Relaxed structures from a DFT study of Pb on Ga's site in Ga2O3 (R-3c)

They can include metastable forms and reference structures, such as a clean host or a free molecule. Learned potentials proposed many of the starting structures, and made any amorphous part.

A periodic cell (Ga31O48Pb, charge +1), relaxed in r2SCAN:
80
Lattice="-4.9855 -8.6352 0 -9.971 0 0 -4.9855 -2.8784 -8.9624" pbc="T T T"
Ga -14.954 -8.636 -8.668
Ga -9.989 -8.568 -8.714
Ga -7.524 -4.372 -8.714
Ga -12.39 -4.333 -8.714
O -8.907 -9.915 -7.864
O -9.204 -7.045 -7.857
O -11.466 -5.776 -7.858
O -14.096 -4.595 -7.864
O -9.234 -4.45 -7.857
O -6.901 -2.759 -7.865
O -14.001 -10.069 -7.837
O -11.698 -8.784 -7.835
O -16.671 -8.744 -7.836
O -14.191 -7.093 -7.836
O -6.48 -5.743 -7.836
O -11.725 -2.742 -7.834
Pb -4.985 -2.879 -7.109
Ga -12.448 -7.197 -7.021
Ga -7.483 -7.185 -7.02
Ga -9.974 -2.892 -7.02
Ga -17.372 -10.023 -6.403
Ga -12.545 -10.037 -6.403
Ga -14.944 -5.848 -6.403
Ga -9.969 -5.759 -6.431
O -15.677 -10.206 -5.588
O -13.237 -8.482 -5.588
O -8.238 -8.502 -5.596
O -15.949 -7.226 -5.588
O -10.95 -7.198 -5.608
O -13.208 -5.889 -5.596
O -8.231 -5.889 -5.609
O -10.727 -4.192 -5.609
O -8.46 -2.888 -5.595
O -10.796 -10.188 -5.547
O -5.722 -4.262 -5.549
O -13.391 -2.828 -5.547
Ga -9.971 -8.617 -4.767
Ga -12.445 -4.328 -4.767
Ga -7.491 -4.331 -4.766
Ga -14.956 -8.638 -4.746
Ga -12.462 -7.19 -4.182
Ga -7.482 -7.199 -4.182
Ga -9.963 -2.885 -4.182
Ga -4.984 -2.879 -4.121
O -11.493 -8.628 -3.351
O -6.494 -8.635 -3.351
O -14.198 -7.327 -3.351
O -9.216 -7.321 -3.365
O -11.7 -5.626 -3.365
O -8.989 -4.325 -3.365
O -3.992 -4.319 -3.364
O -11.693 -3.002 -3.35
O -6.725 -3.016 -3.362
O -9.216 -1.309 -3.35
O -4.233 -1.3 -3.363
O -6.721 -5.64 -3.35
Ga -9.969 -5.758 -2.542
Ga -4.978 -5.761 -2.548
Ga -7.482 -1.443 -2.548
Ga -2.49 -1.434 -2.549
Ga -9.971 -8.631 -1.958
Ga -12.455 -4.321 -1.958
Ga -7.48 -4.324 -1.958
Ga -14.954 -8.637 -1.948
O -13.229 -8.76 -1.085
O -8.241 -8.771 -1.145
O -10.716 -7.068 -1.125
O -5.74 -7.085 -1.084
O -8.463 -5.751 -1.124
O -13.44 -5.749 -1.143
O -10.727 -4.459 -1.125
O -5.739 -4.444 -1.139
O -8.226 -2.758 -1.144
O -3.252 -2.756 -1.139
O -10.937 -1.434 -1.085
O -5.958 -1.444 -1.138
Ga -12.437 -7.172 -0.322
Ga -7.511 -7.19 -0.323
Ga -9.958 -2.913 -0.321
Ga -4.983 -2.881 -0.307

A periodic cell (Ga31O48Pb, charge -1), relaxed in r2SCAN:
80
Lattice="-4.9855 -8.6352 0 -9.971 0 0 -4.9855 -2.8784 -8.9624" pbc="T T T"
Ga -14.955 -8.634 -8.687
Ga -9.982 -8.547 -8.702
Ga -12.381 -4.352 -8.7
Ga -7.549 -4.371 -8.702
O -8.761 -9.669 -7.866
O -9.184 -7.003 -7.867
O -11.445 -5.816 -7.869
O -13.965 -4.847 -7.866
O -9.283 -4.449 -7.866
O -7.188 -2.752 -7.865
O -14.073 -10.024 -7.816
O -11.7 -8.781 -7.847
O -16.601 -8.7 -7.818
O -14.191 -7.174 -7.818
O -6.484 -5.743 -7.848
O -11.726 -2.742 -7.846
Pb -4.986 -2.877 -7.449
Ga -12.465 -7.21 -7.022
Ga -7.465 -7.191 -7.023
Ga -9.98 -2.868 -7.023
Ga -12.511 -10.078 -6.408
Ga -17.427 -10.032 -6.407
Ga -14.933 -5.798 -6.41
Ga -9.971 -5.757 -6.444
O -15.711 -10.201 -5.576
O -13.224 -8.51 -5.575
O -8.221 -8.473 -5.566
O -15.934 -7.2 -5.575
O -10.945 -7.196 -5.61
O -13.198 -5.917 -5.568
O -8.237 -5.883 -5.611
O -10.732 -4.196 -5.612
O -8.495 -2.885 -5.565
O -10.815 -10.155 -5.522
O -5.741 -4.291 -5.521
O -13.356 -2.824 -5.517
Ga -14.956 -8.636 -4.766
Ga -9.98 -8.633 -4.787
Ga -12.458 -4.311 -4.788
Ga -7.475 -4.328 -4.787
Ga -4.986 -2.878 -4.29
Ga -12.464 -7.19 -4.186
Ga -7.483 -7.198 -4.186
Ga -9.966 -2.883 -4.185
O -9.229 -7.314 -3.377
O -11.692 -5.619 -3.378
O -8.99 -4.336 -3.378
O -3.994 -4.297 -3.38
O -6.708 -3.025 -3.378
O -4.253 -1.309 -3.378
O -11.512 -8.617 -3.331
O -6.492 -8.633 -3.348
O -14.201 -7.329 -3.348
O -6.725 -5.659 -3.331
O -11.675 -2.994 -3.33
O -9.221 -1.305 -3.347
Ga -4.962 -5.743 -2.565
Ga -7.479 -1.465 -2.564
Ga -2.514 -1.428 -2.565
Ga -9.97 -5.757 -2.546
Ga -9.995 -8.632 -1.983
Ga -12.449 -4.299 -1.985
Ga -7.467 -4.341 -1.983
Ga -14.957 -8.636 -1.94
O -8.27 -8.772 -1.201
O -13.43 -5.723 -1.2
O -8.213 -2.781 -1.202
O -13.232 -8.757 -1.073
O -10.735 -7.063 -1.14
O -5.743 -7.084 -1.074
O -8.459 -5.768 -1.14
O -10.717 -4.445 -1.142
O -5.731 -4.446 -1.144
O -3.255 -2.746 -1.143
O -10.94 -1.434 -1.075
O -5.968 -1.447 -1.141
Ga -7.539 -7.218 -0.299
Ga -12.449 -7.132 -0.298
Ga -9.923 -2.922 -0.3
Ga -4.984 -2.878 -0.316

A periodic cell (Ga31O48Pb, atomic moments summing to 0.9 μB), relaxed in r2SCAN:
80
Lattice="-4.9855 -8.6352 0 -9.971 0 0 -4.9855 -2.8784 -8.9624" pbc="T T T"
Ga -14.947 -8.635 -8.674
Ga -9.979 -8.556 -8.709
Ga -7.531 -4.374 -8.708
Ga -12.377 -4.343 -8.707
O -8.817 -9.785 -7.866
O -9.187 -7.025 -7.861
O -11.45 -5.796 -7.862
O -14.022 -4.733 -7.865
O -9.251 -4.449 -7.861
O -7.05 -2.752 -7.865
O -14.031 -10.048 -7.824
O -11.692 -8.782 -7.838
O -16.629 -8.722 -7.825
O -14.183 -7.133 -7.824
O -6.476 -5.744 -7.84
O -11.718 -2.744 -7.838
Pb -4.981 -2.875 -7.293
Ga -12.449 -7.206 -7.018
Ga -7.466 -7.187 -7.019
Ga -9.972 -2.881 -7.019
Ga -12.522 -10.054 -6.4
Ga -17.39 -10.027 -6.4
Ga -14.934 -5.825 -6.4
Ga -9.963 -5.759 -6.437
O -15.686 -10.204 -5.577
O -13.225 -8.495 -5.577
O -8.222 -8.487 -5.579
O -15.935 -7.214 -5.577
O -10.941 -7.197 -5.608
O -13.196 -5.904 -5.58
O -8.227 -5.886 -5.609
O -10.723 -4.194 -5.61
O -8.472 -2.886 -5.577
O -10.799 -10.171 -5.533
O -5.724 -4.277 -5.534
O -13.366 -2.825 -5.533
Ga -14.949 -8.637 -4.75
Ga -9.971 -8.628 -4.778
Ga -12.447 -4.317 -4.779
Ga -7.473 -4.329 -4.778
Ga -12.456 -7.188 -4.181
Ga -7.477 -7.199 -4.181
Ga -9.956 -2.886 -4.181
Ga -4.977 -2.877 -4.22
O -9.218 -7.318 -3.371
O -11.689 -5.62 -3.371
O -8.981 -4.332 -3.371
O -3.986 -4.304 -3.372
O -6.707 -3.022 -3.37
O -4.237 -1.305 -3.37
O -11.497 -8.623 -3.337
O -6.486 -8.633 -3.345
O -14.192 -7.327 -3.345
O -6.716 -5.652 -3.337
O -11.676 -2.996 -3.337
O -9.211 -1.308 -3.344
Ga -4.961 -5.748 -2.557
Ga -7.472 -1.457 -2.553
Ga -2.498 -1.429 -2.555
Ga -9.963 -5.758 -2.542
Ga -9.978 -8.632 -1.971
Ga -12.444 -4.307 -1.972
Ga -7.466 -4.335 -1.971
Ga -14.949 -8.636 -1.941
O -8.252 -8.771 -1.173
O -13.427 -5.733 -1.173
O -8.211 -2.773 -1.173
O -13.226 -8.76 -1.071
O -10.719 -7.065 -1.131
O -5.733 -7.086 -1.071
O -8.454 -5.76 -1.13
O -10.715 -4.452 -1.132
O -5.728 -4.446 -1.139
O -3.247 -2.75 -1.139
O -10.93 -1.431 -1.072
O -5.956 -1.446 -1.138
Ga -12.437 -7.153 -0.312
Ga -7.518 -7.204 -0.312
Ga -9.934 -2.919 -0.312
Ga -4.977 -2.88 -0.31

A periodic cell (Ga75O114Pb, charge +1), relaxed in r2SCAN:
190
Lattice="7.4783 10.0743 4.4812 12.4638 -1.4392 -4.4812 -4.9855 11.5135 -4.4812" pbc="T T T"
O 8.337 8.354 -7.865
O 5.559 10.192 -7.865
O 8.54 11.677 -7.865
Pb 7.479 10.074 -7.102
Ga 7.484 7.101 -6.4
Ga 4.902 11.557 -6.4
Ga 10.051 11.565 -6.4
O 9.214 4.448 -5.6
O 6.486 5.722 -5.591
O 11.481 5.767 -5.603
O 4.232 7.062 -5.602
O 9.22 7.069 -5.595
O 1.747 8.762 -5.603
O 11.71 8.768 -5.602
O 4.005 10.069 -5.595
O 1.739 11.384 -5.6
O 11.744 11.391 -5.591
O 4.205 13.11 -5.591
O 9.21 13.085 -5.595
O 6.494 14.392 -5.601
O 11.483 14.39 -5.6
O 9.208 15.694 -5.603
O 6.739 8.693 -5.54
O 9.045 10.124 -5.539
O 6.652 11.405 -5.539
Ga 7.483 4.3 -4.762
Ga 12.467 4.346 -4.779
Ga 0.023 8.618 -4.779
Ga 4.966 8.621 -4.751
Ga 9.993 8.625 -4.751
Ga 2.476 12.958 -4.762
Ga 7.477 12.977 -4.751
Ga 12.477 12.965 -4.762
Ga 9.946 17.259 -4.779
Ga 12.437 1.516 -4.231
Ga 4.982 5.748 -4.178
Ga 9.968 5.753 -4.182
Ga -2.411 10.06 -4.232
Ga 2.492 10.079 -4.182
Ga 12.473 10.076 -4.178
Ga 4.98 14.399 -4.178
Ga 9.976 14.391 -4.182
Ga 12.411 18.647 -4.232
Ga 7.479 10.075 -4.102
O 8.43 0.015 -3.353
O 8.234 3.006 -3.355
O 13.221 3.032 -3.368
O 5.967 4.314 -3.355
O 10.95 4.316 -3.366
O 3.25 5.629 -3.359
O 8.233 5.627 -3.359
O 13.219 5.637 -3.36
O 0.765 7.323 -3.36
O 10.724 7.323 -3.355
O -1.491 8.623 -3.368
O 3.473 8.639 -3.356
O 13.443 8.634 -3.36
O 0.757 9.947 -3.365
O 3.25 11.645 -3.359
O 13.223 11.646 -3.354
O 0.979 12.954 -3.355
O 10.953 12.951 -3.359
O -1.708 14.28 -3.353
O 3.246 14.264 -3.354
O 8.239 14.261 -3.355
O 13.223 14.264 -3.355
O 15.715 15.928 -3.353
O 5.744 15.96 -3.359
O 10.729 15.96 -3.365
O 8.452 17.264 -3.36
O 10.707 18.568 -3.368
O 10.728 1.295 -3.349
O 5.737 7.319 -3.35
O 8.465 8.632 -3.349
O 5.737 9.941 -3.348
O 10.736 9.944 -3.35
O -1.749 11.651 -3.349
O 8.235 11.651 -3.348
O 5.963 12.96 -3.35
O 13.458 17.278 -3.349
Ga 4.983 2.884 -2.532
Ga 9.971 2.887 -2.533
Ga 14.955 2.892 -2.538
Ga -2.479 7.191 -2.538
Ga 2.497 7.197 -2.531
Ga 7.477 7.189 -2.526
Ga 12.462 7.199 -2.531
Ga 0.009 11.51 -2.534
Ga 4.981 11.519 -2.526
Ga 9.979 11.515 -2.526
Ga 14.953 11.508 -2.532
Ga 2.5 15.831 -2.532
Ga 7.478 15.828 -2.531
Ga 12.457 15.826 -2.534
Ga 9.961 20.139 -2.538
Ga 4.993 0.004 -1.953
Ga 2.498 4.329 -1.951
Ga 14.944 8.633 -1.951
Ga 17.443 12.957 -1.952
Ga 0 17.262 -1.952
Ga 4.994 17.26 -1.951
Ga 7.478 4.319 -1.939
Ga 12.458 4.321 -1.949
Ga 0.007 8.639 -1.949
Ga 4.986 8.634 -1.931
Ga 9.973 8.635 -1.931
Ga 2.495 12.952 -1.939
Ga 7.478 12.953 -1.931
Ga 12.463 12.951 -1.939
Ga 9.971 17.263 -1.95
O 4.242 1.57 -1.117
O 1.511 2.894 -1.137
O 6.496 2.883 -1.114
O -0.757 4.205 -1.13
O 4.23 4.191 -1.118
O 9.216 4.193 -1.119
O 1.738 5.893 -1.121
O 6.723 5.888 -1.115
O 11.706 5.885 -1.123
O 16.679 5.876 -1.129
O 4.005 7.198 -1.115
O 8.988 7.197 -1.114
O 13.97 7.193 -1.12
O 1.738 8.507 -1.122
O 6.724 8.506 -1.115
O 11.706 8.504 -1.115
O 16.681 8.496 -1.137
O 4.232 10.206 -1.114
O 9.214 10.205 -1.115
O 14.198 10.202 -1.118
O 1.517 11.511 -1.119
O 6.498 11.512 -1.115
O 11.482 11.513 -1.115
O 16.462 11.523 -1.116
O 4.231 12.822 -1.115
O 9.216 12.82 -1.114
O 14.198 12.819 -1.115
O 1.742 14.521 -1.115
O 6.724 14.52 -1.115
O 11.703 14.519 -1.119
O 4.008 15.829 -1.118
O 8.993 15.83 -1.122
O 1.732 17.129 -1.117
O 6.729 17.136 -1.121
O 4.243 18.832 -1.137
O 6.514 20.141 -1.129
Ga 2.519 1.468 -0.32
Ga 4.985 5.76 -0.295
Ga 9.972 5.759 -0.294
Ga 2.495 10.073 -0.295
Ga 7.479 10.074 -0.294
Ga 12.461 10.072 -0.296
Ga 17.411 10.082 -0.32
Ga 4.99 14.391 -0.296
Ga 9.969 14.391 -0.294
Ga 2.505 18.672 -0.32
Ga 5.003 2.893 0.298
Ga 2.491 7.199 0.296
Ga 7.479 7.193 0.299
Ga 12.462 7.192 0.296
Ga 4.983 11.515 0.299
Ga 9.974 11.515 0.299
Ga 14.936 11.521 0.298
Ga 2.497 15.809 0.298
Ga 7.483 15.831 0.296
O 5.75 4.458 1.122
O 3.476 5.762 1.121
O 8.461 5.756 1.123
O 5.745 7.073 1.13
O 10.73 7.063 1.117
O 3.245 8.765 1.116
O 8.231 8.767 1.129
O 13.215 8.765 1.121
O 5.97 10.077 1.129
O 10.945 10.073 1.13
O 3.248 11.383 1.123
O 8.235 11.38 1.129
O 13.208 11.386 1.122
O 5.746 13.077 1.13
O 10.727 13.084 1.123
O 3.479 14.38 1.122
O 8.462 14.396 1.116
O 5.745 15.697 1.121
Ga 4.979 8.639 1.93
Ga 9.971 8.627 1.93
Ga 7.486 12.957 1.93
Ga 7.479 10.074 2.524
O 6.509 8.639 3.395
O 9.207 9.952 3.394
O 6.72 11.631 3.395

A periodic cell (Ga75O114Pb, charge -1), relaxed in r2SCAN:
190
Lattice="7.4783 10.0743 4.4812 12.4638 -1.4392 -4.4812 -4.9855 11.5135 -4.4812" pbc="T T T"
O 8.458 8.099 -7.864
O 5.28 10.213 -7.864
O 8.7 11.909 -7.864
Pb 7.48 10.074 -7.434
Ga 7.498 7.157 -6.397
Ga 4.943 11.516 -6.397
Ga 9.995 11.548 -6.397
O 9.228 4.423 -5.587
O 6.491 5.737 -5.592
O 11.489 5.756 -5.612
O 9.238 7.035 -5.569
O 4.223 7.061 -5.602
O 1.734 8.759 -5.612
O 11.716 8.761 -5.602
O 3.967 10.069 -5.569
O 1.711 11.384 -5.587
O 11.728 11.387 -5.592
O 4.217 13.097 -5.592
O 9.231 13.117 -5.569
O 6.497 14.4 -5.602
O 11.497 14.414 -5.587
O 9.213 15.706 -5.612
O 6.721 8.669 -5.51
O 9.074 10.12 -5.51
O 6.641 11.432 -5.51
Ga 7.488 4.315 -4.775
Ga 12.472 4.35 -4.783
Ga 0.026 8.612 -4.782
Ga 4.983 8.624 -4.764
Ga 9.982 8.638 -4.765
Ga 2.487 12.945 -4.775
Ga 7.471 12.96 -4.764
Ga 12.461 12.961 -4.776
Ga 9.939 17.26 -4.782
Ga 7.479 10.074 -4.271
Ga 12.446 1.532 -4.21
Ga 4.989 5.751 -4.188
Ga 9.971 5.755 -4.185
Ga -2.402 10.044 -4.21
Ga 2.493 10.075 -4.185
Ga 12.468 10.079 -4.188
Ga 4.98 14.392 -4.188
Ga 9.973 14.391 -4.185
Ga 12.393 18.646 -4.21
O 10.726 1.306 -3.354
O 8.229 3.025 -3.361
O 13.23 3.083 -3.374
O 5.967 4.313 -3.362
O 10.948 4.319 -3.363
O 3.252 5.629 -3.369
O 8.231 5.634 -3.357
O 13.219 5.654 -3.371
O 0.781 7.313 -3.371
O 10.729 7.324 -3.358
O -1.452 8.589 -3.374
O 3.472 8.634 -3.358
O 13.442 8.635 -3.369
O 0.761 9.947 -3.363
O -1.738 11.646 -3.354
O 3.258 11.643 -3.358
O 13.224 11.645 -3.362
O 1 12.948 -3.361
O 10.948 12.945 -3.358
O 13.208 14.248 -3.361
O 3.246 14.264 -3.361
O 8.235 14.264 -3.358
O 5.744 15.957 -3.369
O 10.728 15.956 -3.363
O 8.437 17.255 -3.371
O 13.449 17.27 -3.354
O 10.658 18.551 -3.373
O 8.334 0.091 -3.323
O 5.724 7.302 -3.328
O 8.466 8.648 -3.349
O 5.75 9.933 -3.349
O 10.757 9.94 -3.327
O 8.221 11.642 -3.349
O 5.956 12.979 -3.327
O -1.593 14.325 -3.324
O 15.696 15.805 -3.322
Ga 4.974 2.891 -2.532
Ga 9.969 2.878 -2.535
Ga 14.971 2.877 -2.549
Ga -2.501 7.184 -2.549
Ga 2.503 7.198 -2.536
Ga 7.479 7.212 -2.546
Ga 12.457 7.203 -2.537
Ga 0.002 11.517 -2.535
Ga 5.001 11.506 -2.546
Ga 9.958 11.505 -2.546
Ga 14.952 11.496 -2.533
Ga 2.512 15.835 -2.532
Ga 7.477 15.821 -2.537
Ga 12.466 15.828 -2.535
Ga 9.966 20.162 -2.549
Ga 4.977 0.007 -1.952
Ga 2.506 4.342 -1.969
Ga 7.48 4.329 -1.95
Ga 12.462 4.322 -1.955
Ga 0.006 8.634 -1.955
Ga 14.93 8.633 -1.969
Ga 17.447 12.941 -1.952
Ga 5.002 17.247 -1.969
Ga 0.012 17.273 -1.951
Ga 9.968 17.265 -1.955
Ga 4.994 8.639 -1.947
Ga 9.965 8.639 -1.947
Ga 2.503 12.946 -1.95
Ga 7.478 12.944 -1.947
Ga 12.454 12.947 -1.95
O 1.524 2.916 -1.193
O 16.656 8.495 -1.193
O 4.257 18.81 -1.194
O 4.236 1.58 -1.121
O 6.505 2.882 -1.121
O -0.751 4.203 -1.126
O 4.24 4.206 -1.136
O 9.214 4.192 -1.125
O 1.745 5.9 -1.129
O 6.725 5.893 -1.119
O 11.704 5.884 -1.132
O 16.678 5.882 -1.125
O 4.008 7.204 -1.118
O 8.99 7.2 -1.119
O 13.961 7.194 -1.129
O 1.738 8.51 -1.132
O 6.725 8.505 -1.11
O 11.7 8.503 -1.118
O 4.235 10.202 -1.119
O 9.214 10.205 -1.11
O 14.18 10.203 -1.137
O 1.518 11.512 -1.125
O 6.498 11.511 -1.11
O 11.476 11.511 -1.119
O 16.456 11.512 -1.12
O 4.236 12.817 -1.118
O 9.212 12.819 -1.119
O 14.195 12.826 -1.121
O 1.738 14.514 -1.121
O 6.729 14.515 -1.118
O 11.705 14.517 -1.125
O 4.017 15.813 -1.136
O 8.995 15.828 -1.132
O 1.745 17.129 -1.12
O 6.732 17.127 -1.129
O 6.509 20.136 -1.125
Ga 2.52 1.509 -0.295
Ga 4.989 5.77 -0.299
Ga 9.972 5.76 -0.306
Ga 2.497 10.073 -0.306
Ga 7.479 10.074 -0.293
Ga 12.452 10.07 -0.299
Ga 17.377 10.061 -0.296
Ga 4.997 14.383 -0.299
Ga 9.969 14.389 -0.306
Ga 2.542 18.652 -0.296
Ga 5.047 2.905 0.294
Ga 2.493 7.197 0.289
Ga 7.481 7.195 0.292
Ga 12.464 7.194 0.289
Ga 4.984 11.512 0.292
Ga 9.972 11.515 0.292
Ga 14.907 11.55 0.294
Ga 2.486 15.769 0.294
Ga 7.48 15.831 0.289
O 5.777 4.48 1.114
O 3.486 5.768 1.118
O 8.464 5.751 1.103
O 5.748 7.086 1.133
O 10.736 7.062 1.097
O 3.242 8.759 1.097
O 8.229 8.767 1.128
O 13.205 8.769 1.118
O 5.972 10.078 1.128
O 10.933 10.068 1.133
O 3.243 11.382 1.104
O 8.236 11.377 1.128
O 13.176 11.397 1.113
O 5.757 13.068 1.133
O 10.73 13.089 1.104
O 3.485 14.346 1.113
O 8.46 14.401 1.097
O 5.746 15.686 1.118
Ga 9.964 8.614 1.937
Ga 4.972 8.651 1.937
Ga 7.501 12.957 1.936
Ga 7.479 10.074 2.541
O 6.514 8.638 3.415
O 9.205 9.956 3.415
O 6.718 11.627 3.415

A periodic cell (Ga75O114Pb, atomic moments summing to 0.9 μB), relaxed in r2SCAN:
190
Lattice="7.4783 10.0743 4.4812 12.4638 -1.4392 -4.4812 -4.9855 11.5135 -4.4812" pbc="T T T"
O 8.402 8.213 -7.863
O 5.404 10.204 -7.864
O 8.628 11.804 -7.864
Pb 7.478 10.073 -7.283
Ga 7.489 7.128 -6.393
Ga 4.921 11.537 -6.392
Ga 10.024 11.555 -6.393
O 9.22 4.435 -5.589
O 6.486 5.727 -5.588
O 11.486 5.762 -5.606
O 9.23 7.048 -5.578
O 4.225 7.059 -5.6
O 1.74 8.758 -5.607
O 11.715 8.763 -5.6
O 3.982 10.069 -5.578
O 1.724 11.384 -5.589
O 11.739 11.388 -5.588
O 4.209 13.106 -5.588
O 9.221 13.103 -5.579
O 6.494 14.397 -5.6
O 11.49 14.402 -5.589
O 9.208 15.7 -5.607
O 6.729 8.681 -5.523
O 9.058 10.122 -5.522
O 6.645 11.418 -5.522
Ga 7.484 4.308 -4.766
Ga 12.47 4.351 -4.779
Ga 0.026 8.611 -4.779
Ga 4.978 8.621 -4.757
Ga 9.985 8.635 -4.757
Ga 2.482 12.951 -4.765
Ga 7.471 12.964 -4.757
Ga 12.469 12.962 -4.766
Ga 9.938 17.258 -4.779
Ga 12.437 1.53 -4.222
Ga 4.984 5.748 -4.183
Ga 9.967 5.758 -4.182
Ga -2.4 10.051 -4.221
Ga 2.496 10.075 -4.181
Ga 7.478 10.074 -4.198
Ga 12.471 10.076 -4.183
Ga 4.979 14.396 -4.183
Ga 9.97 14.387 -4.182
Ga 12.397 18.639 -4.221
O 8.229 3.015 -3.356
O 13.227 3.06 -3.369
O 5.965 4.314 -3.355
O 10.949 4.321 -3.363
O 3.249 5.627 -3.362
O 8.23 5.631 -3.356
O 13.218 5.645 -3.366
O 0.773 7.316 -3.366
O 10.727 7.326 -3.355
O -1.47 8.602 -3.369
O 3.474 8.634 -3.355
O 13.444 8.634 -3.362
O 0.761 9.944 -3.362
O 3.255 11.644 -3.356
O 13.222 11.643 -3.354
O 10.949 12.946 -3.356
O 0.99 12.952 -3.356
O 3.247 14.264 -3.354
O 8.233 14.261 -3.355
O 13.215 14.253 -3.355
O 5.742 15.959 -3.362
O 10.724 15.956 -3.363
O 8.443 17.259 -3.366
O 10.677 18.559 -3.369
O 8.38 0.05 -3.336
O 10.724 1.303 -3.348
O 5.73 7.308 -3.336
O 8.465 8.641 -3.345
O 5.744 9.935 -3.345
O 10.747 9.943 -3.335
O -1.74 11.648 -3.348
O 8.225 11.644 -3.345
O 5.957 12.97 -3.336
O -1.654 14.304 -3.336
O 15.707 15.866 -3.336
O 13.45 17.27 -3.348
Ga 4.978 2.889 -2.528
Ga 9.969 2.886 -2.533
Ga 14.963 2.887 -2.54
Ga -2.489 7.185 -2.54
Ga 2.5 7.196 -2.532
Ga 7.477 7.202 -2.534
Ga 12.459 7.201 -2.532
Ga 0.009 11.51 -2.532
Ga 4.992 11.51 -2.534
Ga 9.965 11.509 -2.534
Ga 14.95 11.5 -2.528
Ga 2.506 15.832 -2.528
Ga 7.475 15.823 -2.532
Ga 12.456 15.825 -2.532
Ga 9.96 20.15 -2.54
Ga 2.502 4.334 -1.958
Ga 12.457 4.322 -1.951
Ga 0.008 8.636 -1.951
Ga 14.936 8.633 -1.958
Ga 4.996 17.253 -1.958
Ga 9.968 17.261 -1.951
Ga 4.985 0.004 -1.949
Ga 7.476 4.325 -1.943
Ga 4.992 8.635 -1.939
Ga 9.967 8.64 -1.939
Ga 2.501 12.949 -1.942
Ga 7.475 12.946 -1.939
Ga 12.457 12.946 -1.942
Ga 17.444 12.949 -1.949
Ga 0.005 17.266 -1.948
O 1.517 2.907 -1.166
O 16.664 8.494 -1.166
O 4.252 18.819 -1.166
O 4.237 1.575 -1.118
O 6.499 2.883 -1.114
O -0.755 4.206 -1.126
O 4.234 4.199 -1.124
O 9.213 4.194 -1.121
O 1.742 5.896 -1.123
O 6.722 5.891 -1.113
O 11.703 5.885 -1.126
O 16.675 5.878 -1.126
O 4.007 7.2 -1.114
O 8.988 7.201 -1.114
O 13.963 7.194 -1.123
O 1.739 8.508 -1.125
O 6.724 8.505 -1.109
O 11.701 8.504 -1.115
O 4.235 10.202 -1.114
O 9.213 10.205 -1.109
O 14.187 10.201 -1.124
O 1.519 11.51 -1.121
O 6.497 11.511 -1.109
O 11.477 11.51 -1.113
O 16.458 11.516 -1.118
O 4.234 12.819 -1.113
O 9.211 12.817 -1.114
O 14.194 12.82 -1.114
O 1.741 14.517 -1.114
O 6.725 14.516 -1.115
O 11.702 14.516 -1.121
O 4.013 15.82 -1.124
O 8.992 15.826 -1.126
O 1.739 17.13 -1.118
O 6.729 17.129 -1.123
O 6.513 20.136 -1.125
Ga 2.517 1.488 -0.307
Ga 4.986 5.764 -0.293
Ga 9.97 5.76 -0.299
Ga 2.497 10.072 -0.299
Ga 7.478 10.073 -0.292
Ga 12.456 10.07 -0.293
Ga 17.394 10.07 -0.307
Ga 4.992 14.387 -0.293
Ga 9.967 14.388 -0.299
Ga 2.524 18.664 -0.306
Ga 5.022 2.899 0.299
Ga 2.491 7.197 0.292
Ga 7.479 7.194 0.298
Ga 12.462 7.193 0.292
Ga 4.983 11.513 0.299
Ga 9.972 11.515 0.299
Ga 14.919 11.534 0.299
Ga 2.492 15.788 0.298
Ga 7.479 15.831 0.292
O 5.762 4.468 1.122
O 3.481 5.765 1.121
O 8.461 5.753 1.115
O 5.745 7.08 1.135
O 10.733 7.061 1.107
O 3.242 8.761 1.106
O 8.23 8.767 1.132
O 13.208 8.766 1.121
O 5.97 10.076 1.132
O 10.937 10.07 1.135
O 3.245 11.382 1.115
O 8.234 11.378 1.132
O 13.191 11.39 1.122
O 5.752 13.071 1.135
O 10.728 13.085 1.115
O 3.481 14.362 1.122
O 8.459 14.398 1.106
O 5.745 15.69 1.121
Ga 4.972 8.646 1.935
Ga 9.967 8.617 1.936
Ga 7.495 12.958 1.935
Ga 7.478 10.074 2.537
O 6.511 8.64 3.413
O 9.203 9.953 3.413
O 6.72 11.627 3.414
